Relaxed structures from a DFT study of Cu on Ta's site in Ta3N5 (Cmcm)

They can include metastable forms and reference structures, such as a clean host or a free molecule. Learned potentials proposed many of the starting structures, and made any amorphous part.

A periodic cell (CuN50Ta29, charge -4), relaxed in r2SCAN:
80
Lattice="0 -10.2616 0 0 0 10.2984 -9.6807 -5.1308 0" pbc="T T T"
N -9.68 -12.104 0.564
Ta -3.863 -11.625 0.611
Ta -9.678 -6.496 0.582
Ta -5.809 -6.5 0.614
N -5.777 -12.251 0.725
Ta -7.795 -11.662 0.659
N -7.743 -7.11 0.748
N -3.91 -7.128 0.707
Ta -1.877 -6.554 0.714
N -1.938 -1.966 0.763
N -9.637 -14.954 1.169
N -7.748 -9.772 1.228
N -3.876 -9.778 1.231
N -5.811 -4.647 1.228
N -1.937 -4.645 1.233
Cu -8.969 -13.89 2.586
Ta -5.799 -13.333 2.573
N -7.626 -12.508 2.572
Ta -7.769 -8.239 2.576
Ta -3.882 -8.2 2.575
N -5.823 -7.526 2.574
N -2.072 -7.388 2.574
Ta -1.931 -3.108 2.574
N -3.861 -2.415 2.574
N 0.001 -2.441 2.577
N -7.747 -9.772 3.923
N -3.876 -9.778 3.921
N -5.814 -4.648 3.922
N -1.934 -4.645 3.924
N -9.646 -14.96 3.985
N -5.778 -12.252 4.422
N -7.744 -7.11 4.4
N -3.914 -7.13 4.44
Ta -1.881 -6.553 4.437
N -1.941 -1.968 4.388
Ta -7.799 -11.663 4.49
Ta -3.866 -11.624 4.543
Ta -5.812 -6.499 4.54
N -0.002 -6.973 4.578
Ta -0.002 -1.37 4.576
Ta -0.006 -8.908 5.688
Ta -7.748 -8.923 5.767
Ta -3.874 -8.881 5.763
Ta -5.809 -3.755 5.759
Ta -1.946 -3.814 5.766
N -7.735 -13.436 5.911
N -5.819 -8.303 5.931
N -1.944 -8.306 5.902
N -3.865 -3.173 5.92
N -0.003 -3.208 5.922
N -7.675 -10.745 6.386
N -3.871 -10.749 6.379
N -5.81 -5.615 6.38
N -2.015 -5.621 6.387
N -0.033 -0.49 6.421
N -5.798 -12.98 7.724
N -9.678 -12.882 7.723
Ta -7.747 -12.277 7.724
Ta -3.853 -12.292 7.727
N -3.879 -7.856 7.726
N -7.746 -7.819 7.726
Ta -5.808 -7.162 7.727
Ta -1.909 -7.138 7.725
N -1.943 -2.701 7.725
Ta -0.002 -2.027 7.73
N -0.026 -0.491 9.035
N -7.67 -10.743 9.057
N -3.867 -10.748 9.069
N -5.811 -5.615 9.068
N -2.01 -5.62 9.063
N -7.734 -13.434 9.539
N -5.82 -8.303 9.523
N -1.945 -8.305 9.549
N -3.864 -3.174 9.531
N -0.005 -3.212 9.527
Ta -7.75 -8.923 9.682
Ta -3.876 -8.879 9.684
Ta -5.811 -3.754 9.687
Ta -1.948 -3.814 9.685
Ta -0.008 -8.899 9.763

A periodic cell (CuN50Ta29, charge -2), relaxed in r2SCAN:
80
Lattice="0 -10.2616 0 0 0 10.2984 -9.6807 -5.1308 0" pbc="T T T"
Ta -3.854 -11.612 0.613
Ta -9.679 -6.489 0.603
Ta -5.823 -6.482 0.616
N -5.78 -12.226 0.717
Ta -7.746 -11.676 0.69
N -3.909 -7.102 0.704
Ta -1.937 -6.549 0.695
N -7.75 -7.107 0.754
N -1.931 -1.964 0.759
N -0.004 -7.17 0.886
N -9.657 -14.924 1.226
N -7.745 -9.782 1.228
N -3.873 -9.767 1.221
N -5.815 -4.634 1.22
N -1.945 -4.648 1.227
Cu -9.656 -13.617 2.56
N -7.587 -12.546 2.578
Ta -7.763 -8.241 2.571
Ta -3.913 -8.217 2.577
N -5.833 -7.506 2.574
N -2.124 -7.398 2.578
Ta -5.788 -3.084 2.576
Ta -1.941 -3.11 2.571
N -0.004 -2.463 2.571
N -3.856 -2.388 2.573
N -9.665 -14.919 3.906
N -7.726 -9.779 3.92
N -3.873 -9.768 3.93
N -5.81 -4.636 3.93
N -1.95 -4.647 3.922
N -0.005 -7.154 4.295
N -5.778 -12.231 4.433
N -7.752 -7.106 4.388
N -3.911 -7.106 4.445
N -1.933 -1.968 4.385
Ta -7.747 -11.669 4.459
Ta -3.857 -11.613 4.539
Ta -5.827 -6.483 4.535
Ta -1.936 -6.542 4.456
Ta -0.002 -1.356 4.535
Ta -9.679 -13.995 5.688
Ta -7.75 -8.923 5.756
Ta -3.875 -8.877 5.772
Ta -1.929 -3.796 5.758
Ta -5.805 -3.748 5.771
N -7.741 -13.411 5.894
N -9.676 -8.294 5.909
N -5.82 -8.307 5.93
N -1.932 -8.278 5.895
N -3.854 -3.18 5.927
N -7.788 -10.755 6.37
N -3.855 -10.741 6.381
N -5.828 -5.608 6.381
N -1.899 -5.624 6.373
N -0.001 -0.469 6.354
N -9.674 -12.962 7.721
N -5.806 -12.949 7.723
Ta -7.752 -12.273 7.722
Ta -3.84 -12.286 7.726
N -7.75 -7.817 7.724
N -3.863 -7.823 7.726
Ta -5.813 -7.153 7.725
Ta -9.667 -7.13 7.714
Ta -1.898 -7.142 7.724
N -1.917 -2.683 7.724
N -7.782 -10.758 9.077
N -3.851 -10.74 9.066
N -5.823 -5.606 9.066
N -1.891 -5.624 9.077
N 0 -0.47 9.078
N -9.678 -8.294 9.538
N -5.821 -8.309 9.522
N -3.856 -3.181 9.525
N -7.744 -13.408 9.556
N -1.931 -8.275 9.558
Ta -7.756 -8.923 9.686
Ta -3.878 -8.876 9.671
Ta 0 -8.872 9.738
Ta -1.928 -3.795 9.689
Ta -5.808 -3.746 9.675

A periodic cell (CuN50Ta29, charge -2, atomic moments summing to 1.7 μB), relaxed in r2SCAN:
80
Lattice="0 -10.2616 0 0 0 10.2984 -9.6807 -5.1308 0" pbc="T T T"
Ta -3.861 -11.631 0.612
Ta -9.679 -6.47 0.626
Ta -5.811 -6.496 0.616
N -5.79 -12.243 0.743
Ta -7.758 -11.662 0.675
N -3.893 -7.115 0.74
N -0.001 -7.06 0.737
Ta -1.916 -6.534 0.676
N -7.744 -7.1 0.758
N -1.935 -1.961 0.76
N -9.68 -14.904 1.198
N -7.741 -9.778 1.228
N -3.878 -9.782 1.225
N -5.811 -4.648 1.224
N -1.947 -4.646 1.227
N -7.694 -12.619 2.571
Cu -0.012 -8.345 2.582
Ta -7.76 -8.238 2.571
Ta -3.889 -8.243 2.572
N -5.816 -7.55 2.573
N -2.001 -7.481 2.571
Ta -5.818 -3.106 2.571
Ta -1.946 -3.108 2.571
N -3.87 -2.422 2.571
N -0.004 -2.435 2.573
N -7.723 -9.777 3.917
N -3.874 -9.781 3.921
N -5.809 -4.649 3.922
N -1.953 -4.644 3.919
N -9.678 -14.906 3.952
N -5.793 -12.242 4.397
N -7.745 -7.099 4.384
N -3.893 -7.114 4.402
N -0.002 -7.063 4.393
N -1.938 -1.962 4.382
Ta -7.761 -11.661 4.477
Ta -3.865 -11.63 4.535
Ta -5.814 -6.496 4.531
Ta -1.917 -6.53 4.474
Ta -0.001 -1.344 4.526
Ta -9.679 -14.026 5.725
Ta -7.747 -8.914 5.752
Ta -3.87 -8.884 5.765
Ta -5.808 -3.755 5.764
Ta -1.929 -3.785 5.755
N -7.736 -13.416 5.899
N -9.676 -8.299 5.909
N -5.811 -8.301 5.917
N -1.935 -8.284 5.9
N -3.86 -3.17 5.916
N -7.755 -10.748 6.369
N -3.864 -10.744 6.374
N -5.812 -5.614 6.374
N -1.928 -5.617 6.37
N 0 -0.477 6.383
N -5.8 -12.965 7.721
N -9.672 -12.928 7.721
Ta -7.742 -12.27 7.723
Ta -3.845 -12.285 7.723
N -7.739 -7.823 7.723
N -3.865 -7.837 7.722
Ta -9.664 -7.15 7.725
Ta -5.802 -7.156 7.724
Ta -1.905 -7.141 7.723
N -1.926 -2.69 7.722
N -7.735 -10.749 9.072
N -3.857 -10.745 9.067
N -9.674 -5.61 9.064
N -5.811 -5.614 9.068
N -1.935 -5.617 9.071
N -7.737 -13.418 9.545
N -9.678 -8.306 9.535
N -5.811 -8.302 9.53
N -1.936 -8.285 9.546
N -3.862 -3.171 9.531
Ta -7.75 -8.914 9.686
Ta -3.872 -8.884 9.677
Ta 0 -8.892 9.722
Ta -5.812 -3.752 9.676
Ta -1.932 -3.786 9.685

A periodic cell (CuN50Ta29, atomic moments summing to 1.5 μB), relaxed in r2SCAN:
80
Lattice="0 -10.2616 0 0 0 10.2984 -9.6807 -5.1308 0" pbc="T T T"
Ta -3.859 -11.625 0.628
N -0.002 -7.221 0.635
Ta -9.673 -6.595 0.59
Ta -5.809 -6.493 0.624
N -5.783 -12.233 0.711
Ta -7.743 -11.687 0.694
N -3.897 -7.117 0.702
Ta -1.926 -6.557 0.694
N -7.739 -7.114 0.779
N -1.934 -1.982 0.776
N -7.775 -9.803 1.22
N -3.88 -9.772 1.226
N -1.903 -4.67 1.217
N -5.806 -4.638 1.222
N -0.009 -10.132 1.929
Cu -0.007 -8.216 2.533
N -7.626 -12.538 2.572
Ta -7.752 -8.273 2.575
Ta -3.892 -8.215 2.575
N -9.68 -7.713 2.577
N -5.808 -7.526 2.574
N -2.067 -7.394 2.573
Ta -5.799 -3.081 2.573
Ta -1.933 -3.143 2.572
N -3.869 -2.407 2.572
N -0.004 -10.12 3.227
N -7.765 -9.803 3.929
N -3.872 -9.772 3.922
N -1.904 -4.669 3.931
N -5.805 -4.638 3.925
N -5.784 -12.236 4.432
N -7.738 -7.114 4.369
N -3.897 -7.119 4.442
N -1.937 -1.982 4.37
Ta -7.749 -11.688 4.459
Ta -3.86 -11.624 4.525
N -0.003 -7.22 4.506
Ta -1.924 -6.555 4.455
Ta -5.811 -6.49 4.526
Ta -9.675 -6.599 4.557
Ta -7.749 -8.918 5.754
Ta -3.909 -8.885 5.753
Ta -5.777 -3.756 5.756
Ta -1.941 -3.786 5.754
N -7.705 -13.435 5.948
Ta -0.004 -8.674 5.941
N -5.842 -8.299 5.934
N -9.679 -8.237 5.888
N -3.839 -3.169 5.927
N -1.971 -8.305 5.952
N -9.677 -5.516 6.229
N -7.715 -10.74 6.368
N -3.854 -10.738 6.369
N -5.817 -5.606 6.372
N -1.99 -5.609 6.37
N -5.742 -12.906 7.723
Ta -7.584 -12.199 7.725
Ta -3.797 -12.242 7.726
N -7.805 -7.768 7.723
N -3.932 -7.791 7.725
N 0 -7.731 7.72
Ta -5.86 -7.119 7.724
Ta -2.082 -7.068 7.723
Ta -9.667 -7.009 7.723
N -1.87 -2.638 7.722
N -7.697 -10.738 9.073
N -3.845 -10.738 9.077
N -5.816 -5.605 9.075
N -1.988 -5.608 9.075
N -9.674 -5.514 9.213
N -7.707 -13.435 9.499
Ta -0.007 -8.673 9.492
N -5.845 -8.299 9.516
N -1.972 -8.307 9.497
N -3.839 -3.171 9.521
N -9.679 -8.239 9.556
Ta -7.752 -8.919 9.694
Ta -3.913 -8.884 9.691
Ta -5.778 -3.756 9.688
Ta -1.942 -3.786 9.691

A periodic cell (CuN50Ta29, charge +2, atomic moments summing to 1.6 μB), relaxed in r2SCAN:
80
Lattice="0 -10.2616 0 0 0 10.2984 -9.6807 -5.1308 0" pbc="T T T"
Ta -3.867 -11.632 0.635
N -0.003 -7.228 0.612
Ta -9.673 -6.752 0.554
Ta -5.8 -6.496 0.627
N -5.795 -12.248 0.724
Ta -7.722 -11.68 0.655
N -3.885 -7.124 0.717
Ta -1.95 -6.546 0.657
N -7.729 -7.09 0.803
N -1.944 -1.962 0.799
N -7.754 -9.802 1.206
N -3.874 -9.779 1.227
N -1.927 -4.668 1.206
N -5.811 -4.644 1.228
N -9.679 -15.156 1.98
N -7.691 -12.547 2.572
Ta -7.726 -8.288 2.571
Ta -3.872 -8.234 2.571
N -5.785 -7.564 2.571
Cu -0.007 -7.541 2.572
N -2 -7.394 2.572
Ta -1.969 -3.157 2.571
Ta -5.826 -3.102 2.575
N -0.001 -2.576 2.572
N -3.895 -2.439 2.574
N -9.675 -15.171 3.165
N -7.746 -9.801 3.939
N -3.866 -9.777 3.916
N -1.924 -4.669 3.943
N -5.81 -4.647 3.925
N -7.732 -7.093 4.342
N -1.948 -1.962 4.347
N -5.796 -12.246 4.421
N -3.886 -7.127 4.426
Ta -7.725 -11.679 4.497
Ta -3.87 -11.628 4.516
N -0.003 -7.233 4.531
Ta -5.804 -6.501 4.52
Ta -1.951 -6.547 4.489
Ta -9.678 -6.751 4.591
Ta -7.718 -8.939 5.769
Ta -3.907 -8.901 5.753
Ta -5.778 -3.767 5.757
Ta -1.969 -3.801 5.771
N -9.676 -8.255 5.876
N -5.838 -8.301 5.925
N -3.842 -3.17 5.921
N -7.706 -13.44 5.951
Ta -0.005 -8.699 5.961
N -1.974 -8.313 5.952
N -9.679 -5.538 6.19
N -7.709 -10.748 6.384
N -3.87 -10.749 6.364
N -5.805 -5.615 6.363
N -1.991 -5.614 6.383
N -5.735 -12.919 7.725
Ta -7.578 -12.237 7.726
Ta -3.797 -12.237 7.726
N -7.817 -7.768 7.723
N -3.937 -7.801 7.722
N -0.001 -7.761 7.723
Ta -5.86 -7.114 7.721
Ta -2.085 -7.101 7.723
Ta -9.668 -6.967 7.723
N -1.858 -2.636 7.723
N -7.696 -10.745 9.061
N -3.859 -10.747 9.084
N -5.803 -5.618 9.076
N -1.987 -5.614 9.059
N -9.677 -5.537 9.254
N -7.704 -13.442 9.497
Ta -0.004 -8.697 9.483
N -5.839 -8.299 9.522
N -1.972 -8.311 9.495
N -3.844 -3.173 9.527
N -9.679 -8.255 9.57
Ta -7.719 -8.936 9.674
Ta -3.907 -8.896 9.688
Ta -5.779 -3.773 9.69
Ta -1.973 -3.803 9.673

A periodic cell (CuN50Ta29, charge +4), relaxed in r2SCAN:
80
Lattice="0 -10.2616 0 0 0 10.2984 -9.6807 -5.1308 0" pbc="T T T"
Ta -9.677 -6.835 0.518
Ta -7.72 -11.67 0.636
Ta -3.878 -11.628 0.633
Ta -5.795 -6.495 0.625
Ta -1.957 -6.539 0.64
N -5.818 -12.241 0.742
N -0.004 -7.311 0.691
N -3.864 -7.117 0.748
N -7.72 -7.071 0.803
N -1.959 -1.945 0.796
N -7.748 -9.794 1.2
N -3.864 -9.776 1.229
N -1.933 -4.66 1.199
N -5.827 -4.644 1.227
N -9.661 -15.235 2.087
N -7.766 -12.528 2.575
Ta -7.713 -8.287 2.567
Ta -3.879 -8.241 2.571
N -5.775 -7.608 2.571
N -1.915 -7.358 2.576
Cu -0.004 -7.432 2.587
Ta -1.989 -3.157 2.569
Ta -5.833 -3.107 2.572
N -3.912 -2.471 2.569
N -0.004 -2.532 2.566
N -9.649 -15.002 3.183
N -7.731 -9.787 3.945
N -3.854 -9.774 3.912
N -1.94 -4.652 3.947
N -5.827 -4.641 3.915
N -7.726 -7.065 4.332
N -1.954 -1.938 4.337
N -5.811 -12.241 4.396
N -3.873 -7.116 4.392
Ta -7.714 -11.662 4.511
Ta -3.876 -11.623 4.513
N -0.003 -7.259 4.475
Ta -5.801 -6.49 4.519
Ta -1.965 -6.528 4.505
Ta -9.679 -6.833 4.629
Ta -7.684 -8.937 5.777
Ta -3.891 -8.9 5.752
Ta -5.789 -3.768 5.756
Ta -2 -3.805 5.782
N -7.719 -13.434 5.94
N -9.677 -8.284 5.878
N -5.82 -8.292 5.915
N -1.959 -8.301 5.937
N -3.858 -3.164 5.912
Ta -0.004 -8.738 5.967
N 0 -0.432 6.197
N -7.72 -10.744 6.385
N -3.873 -10.745 6.358
N -5.801 -5.614 6.361
N -1.976 -5.613 6.387
N -5.742 -12.922 7.718
Ta -7.585 -12.242 7.72
Ta -3.81 -12.228 7.724
N -7.813 -7.767 7.722
N -3.929 -7.803 7.719
N 0 -7.789 7.715
Ta -5.845 -7.106 7.722
Ta -2.079 -7.108 7.72
Ta -9.668 -6.973 7.729
N -1.859 -2.637 7.72
N -7.725 -10.751 9.056
N -3.863 -10.746 9.082
N -5.797 -5.616 9.081
N -1.965 -5.619 9.055
N 0.001 -0.426 9.254
N -7.719 -13.436 9.496
Ta -0.004 -8.739 9.468
N -5.823 -8.298 9.528
N -1.96 -8.301 9.499
N -3.858 -3.169 9.529
N -9.679 -8.296 9.562
Ta -7.692 -8.943 9.662
Ta -3.894 -8.9 9.686
Ta -5.79 -3.769 9.684
Ta -1.997 -3.812 9.664

A periodic cell (CuN50Ta29, charge -3, atomic moments summing to 0.9 μB), relaxed in r2SCAN:
80
Lattice="0 -10.2616 0 0 0 10.2984 -9.6807 -5.1308 0" pbc="T T T"
Ta -3.861 -11.619 0.611
Ta -9.679 -6.491 0.603
Ta -5.815 -6.488 0.617
N -5.779 -12.24 0.723
Ta -7.769 -11.671 0.685
N -3.907 -7.115 0.712
N -0.001 -7.071 0.729
Ta -1.906 -6.546 0.69
N -7.747 -7.106 0.752
N -1.934 -1.968 0.756
N -9.675 -14.934 1.192
N -7.748 -9.777 1.229
N -3.872 -9.773 1.228
N -5.816 -4.64 1.226
N -1.942 -4.646 1.229
Cu -9.66 -13.601 2.561
N -7.627 -12.551 2.576
Ta -7.764 -8.238 2.574
Ta -3.897 -8.211 2.576
N -5.828 -7.52 2.573
N -2.078 -7.412 2.576
Ta -5.803 -3.079 2.575
Ta -1.942 -3.11 2.572
N -3.86 -2.402 2.572
N -0.004 -2.446 2.571
N -9.674 -14.926 3.948
N -7.734 -9.774 3.919
N -3.872 -9.773 3.923
N -5.813 -4.64 3.924
N -1.947 -4.643 3.922
N -5.777 -12.241 4.423
N -7.749 -7.103 4.389
N -3.912 -7.116 4.434
N -0.003 -7.054 4.434
N -1.935 -1.965 4.386
Ta -7.771 -11.669 4.466
Ta -3.861 -11.618 4.542
Ta -5.819 -6.487 4.536
Ta -1.91 -6.541 4.461
Ta -0.001 -1.355 4.543
Ta 0 -8.885 5.7
Ta -7.747 -8.924 5.757
Ta -3.876 -8.877 5.764
Ta -1.933 -3.796 5.76
Ta -5.806 -3.747 5.764
N -7.736 -13.417 5.897
N -9.677 -8.312 5.915
N -5.818 -8.304 5.927
N -1.938 -8.287 5.899
N -3.856 -3.173 5.923
N -7.731 -10.748 6.377
N -3.863 -10.742 6.379
N -5.816 -5.61 6.378
N -1.954 -5.618 6.379
N -0.001 -0.476 6.385
N -5.8 -12.966 7.722
N -9.673 -12.916 7.721
Ta -7.743 -12.271 7.723
Ta -3.842 -12.287 7.726
N -7.743 -7.818 7.724
N -3.869 -7.838 7.725
Ta -5.808 -7.156 7.725
Ta -9.666 -7.145 7.722
Ta -1.906 -7.141 7.723
N -1.925 -2.685 7.723
N -7.723 -10.752 9.069
N -3.859 -10.743 9.067
N -9.677 -5.611 9.056
N -5.813 -5.611 9.067
N -1.947 -5.621 9.07
N -7.738 -13.419 9.548
N -9.679 -8.317 9.529
N -5.819 -8.306 9.524
N -1.937 -8.288 9.549
N -3.857 -3.176 9.526
Ta -7.751 -8.924 9.687
Ta -3.877 -8.877 9.681
Ta -0.001 -8.89 9.738
Ta -1.935 -3.798 9.688
Ta -5.809 -3.749 9.682

A periodic cell (CuN50Ta29, charge -1, atomic moments summing to 0.8 μB), relaxed in r2SCAN:
80
Lattice="0 -10.2616 0 0 0 10.2984 -9.6807 -5.1308 0" pbc="T T T"
Ta -3.858 -11.627 0.614
Ta -9.679 -6.474 0.621
Ta -5.818 -6.489 0.615
N -5.793 -12.231 0.736
Ta -7.744 -11.667 0.681
N -3.893 -7.105 0.74
Ta -1.935 -6.534 0.677
N -7.747 -7.1 0.761
N -1.934 -1.963 0.761
N -0.005 -7.155 0.873
N -9.677 -14.9 1.225
N -7.745 -9.781 1.228
N -3.882 -9.779 1.222
N -5.81 -4.643 1.221
N -1.944 -4.647 1.227
N -7.652 -12.604 2.575
Cu -0.015 -8.415 2.567
Ta -3.91 -8.253 2.576
Ta -7.761 -8.24 2.572
N -5.819 -7.55 2.574
N -2.039 -7.456 2.572
Ta -5.798 -3.111 2.575
Ta -1.944 -3.111 2.574
N -3.866 -2.413 2.572
N -0.006 -2.447 2.573
N -9.678 -14.895 3.918
N -7.719 -9.778 3.919
N -3.875 -9.778 3.928
N -5.805 -4.644 3.929
N -1.95 -4.644 3.922
N -0.007 -7.144 4.29
N -5.792 -12.233 4.409
N -7.748 -7.099 4.383
N -3.893 -7.106 4.408
N -1.936 -1.962 4.383
Ta -7.746 -11.662 4.467
Ta -3.861 -11.625 4.538
Ta -5.82 -6.49 4.535
Ta -1.934 -6.53 4.474
Ta -0.003 -1.342 4.524
Ta -9.679 -14.008 5.722
Ta -7.748 -8.913 5.753
Ta -3.87 -8.881 5.775
Ta -5.808 -3.75 5.775
Ta -1.926 -3.783 5.756
N -7.741 -13.408 5.894
N -9.674 -8.279 5.902
N -5.812 -8.301 5.921
N -1.933 -8.273 5.897
N -3.858 -3.174 5.921
N -7.799 -10.752 6.363
N -3.86 -10.742 6.377
N -5.82 -5.61 6.377
N -1.886 -5.619 6.368
N 0 -0.469 6.359
N -9.674 -12.963 7.72
N -5.807 -12.951 7.723
Ta -7.752 -12.266 7.721
Ta -3.843 -12.283 7.725
N -7.745 -7.822 7.724
N -3.86 -7.825 7.725
Ta -5.808 -7.153 7.725
Ta -9.665 -7.135 7.723
Ta -1.901 -7.138 7.724
N -1.917 -2.687 7.724
N -7.787 -10.753 9.079
N -3.848 -10.743 9.068
N -9.677 -5.601 9.081
N -5.821 -5.61 9.069
N -1.89 -5.618 9.076
N -9.676 -8.282 9.544
N -5.812 -8.304 9.531
N -3.862 -3.177 9.53
N -7.746 -13.407 9.552
N -1.932 -8.271 9.554
Ta -7.752 -8.913 9.689
Ta -3.872 -8.882 9.671
Ta 0 -8.878 9.719
Ta -1.929 -3.781 9.689
Ta -5.812 -3.748 9.671

A periodic cell (CuN50Ta29, charge +1, atomic moments summing to 0.7 μB), relaxed in r2SCAN:
80
Lattice="0 -10.2616 0 0 0 10.2984 -9.6807 -5.1308 0" pbc="T T T"
Ta -3.862 -11.62 0.626
Ta -9.675 -6.682 0.567
Ta -5.809 -6.488 0.622
N -5.783 -12.234 0.705
Ta -7.734 -11.691 0.695
N -0.004 -7.272 0.685
N -3.899 -7.115 0.698
Ta -1.939 -6.56 0.697
N -7.736 -7.113 0.784
N -1.94 -1.98 0.781
N -7.767 -9.803 1.218
N -3.879 -9.77 1.224
N -1.914 -4.67 1.216
N -5.81 -4.637 1.222
N -9.635 -15.191 1.951
Cu -0.007 -8.234 2.535
N -7.609 -12.529 2.573
Ta -7.736 -8.277 2.573
Ta -3.898 -8.223 2.575
N -5.81 -7.531 2.573
N -2.082 -7.393 2.573
Ta -5.798 -3.088 2.575
Ta -1.956 -3.146 2.572
N -0.001 -2.533 2.574
N -3.871 -2.409 2.571
N -9.632 -15.171 3.199
N -7.763 -9.801 3.93
N -3.873 -9.771 3.925
N -1.908 -4.669 3.932
N -5.806 -4.638 3.929
N -5.786 -12.235 4.438
N -7.736 -7.113 4.362
N -3.898 -7.116 4.446
N -1.943 -1.979 4.363
Ta -7.744 -11.69 4.46
Ta -3.866 -11.621 4.525
N -0.005 -7.266 4.468
Ta -1.933 -6.557 4.455
Ta -5.81 -6.489 4.527
Ta -9.678 -6.682 4.576
Ta -7.732 -8.928 5.757
Ta -3.906 -8.883 5.756
Ta -5.781 -3.754 5.76
Ta -1.958 -3.793 5.758
N -7.707 -13.428 5.948
N -5.843 -8.305 5.937
N -9.679 -8.218 5.872
N -3.839 -3.175 5.93
Ta -0.004 -8.672 5.954
N -1.972 -8.298 5.951
N 0 -0.38 6.197
N -7.74 -10.741 6.371
N -3.854 -10.739 6.367
N -5.824 -5.607 6.37
N -1.964 -5.609 6.37
N -5.741 -12.898 7.724
Ta -7.587 -12.204 7.726
Ta -3.794 -12.236 7.725
N -7.822 -7.763 7.721
N -3.934 -7.779 7.725
N -0.001 -7.734 7.723
Ta -5.867 -7.113 7.723
Ta -2.079 -7.071 7.724
Ta -9.67 -6.967 7.719
N -1.856 -2.632 7.722
N -7.73 -10.74 9.073
N -3.844 -10.739 9.076
N -5.823 -5.608 9.074
N -1.958 -5.609 9.074
N -9.678 -5.511 9.243
N -7.708 -13.428 9.5
Ta -0.006 -8.674 9.486
N -5.845 -8.304 9.512
N -1.972 -8.299 9.499
N -3.841 -3.176 9.518
N -9.68 -8.222 9.572
Ta -7.735 -8.927 9.689
Ta -3.909 -8.884 9.687
Ta -5.783 -3.757 9.686
Ta -1.96 -3.793 9.687

A periodic cell (CuN50Ta29, charge +1, atomic moments summing to 2.3 μB), relaxed in r2SCAN:
80
Lattice="0 -10.2616 0 0 0 10.2984 -9.6807 -5.1308 0" pbc="T T T"
Ta -3.86 -11.637 0.636
N -0.004 -7.226 0.624
Ta -9.673 -6.646 0.587
Ta -5.809 -6.503 0.629
N -5.792 -12.246 0.726
Ta -7.724 -11.678 0.657
N -3.888 -7.124 0.719
Ta -1.949 -6.544 0.66
N -7.732 -7.12 0.787
N -1.94 -1.985 0.785
N -7.76 -9.809 1.214
N -3.873 -9.78 1.229
N -1.921 -4.674 1.212
N -5.813 -4.647 1.227
N 0 -10.061 1.922
N -7.692 -12.556 2.571
Ta -7.746 -8.29 2.577
Ta -3.874 -8.235 2.574
N -5.789 -7.558 2.575
Cu -0.01 -7.615 2.567
N -2.002 -7.403 2.572
Ta -1.946 -3.156 2.576
Ta -5.825 -3.101 2.575
N -0.001 -2.607 2.559
N -3.89 -2.43 2.575
N -0.005 -10.175 3.158
N -7.762 -9.81 3.932
N -3.864 -9.78 3.921
N -1.912 -4.675 3.935
N -5.814 -4.648 3.926
N -5.795 -12.244 4.42
N -7.739 -7.122 4.359
N -3.888 -7.123 4.427
N -1.939 -1.987 4.362
Ta -7.729 -11.678 4.5
Ta -3.859 -11.636 4.517
N -0.004 -7.246 4.514
Ta -9.677 -6.582 4.54
Ta -5.816 -6.504 4.52
Ta -1.949 -6.545 4.494
Ta -7.751 -8.914 5.755
Ta -3.908 -8.897 5.756
Ta -5.775 -3.767 5.76
Ta -1.936 -3.779 5.756
N -5.841 -8.305 5.928
N -9.678 -8.223 5.886
N -3.838 -3.171 5.922
N -7.703 -13.441 5.956
Ta -0.003 -8.695 5.966
N -1.973 -8.309 5.958
N -9.679 -5.522 6.226
N -7.726 -10.742 6.374
N -3.862 -10.747 6.365
N -5.81 -5.616 6.367
N -1.969 -5.608 6.375
N -5.74 -12.914 7.724
Ta -7.585 -12.218 7.727
Ta -3.799 -12.245 7.724
N -7.804 -7.78 7.726
N -3.932 -7.795 7.724
N 0.001 -7.75 7.73
Ta -5.855 -7.122 7.721
Ta -2.078 -7.085 7.725
Ta -9.667 -7.015 7.715
N -1.869 -2.646 7.727
N -7.701 -10.739 9.067
N -3.853 -10.748 9.082
N -5.809 -5.618 9.078
N -1.981 -5.606 9.066
N -9.676 -5.526 9.235
N -7.705 -13.441 9.494
Ta -0.004 -8.699 9.493
N -5.837 -8.304 9.521
N -1.972 -8.308 9.493
N -3.844 -3.174 9.527
N -9.678 -8.231 9.562
Ta -7.738 -8.917 9.688
Ta -3.906 -8.898 9.69
Ta -5.781 -3.772 9.689
Ta -1.953 -3.784 9.687
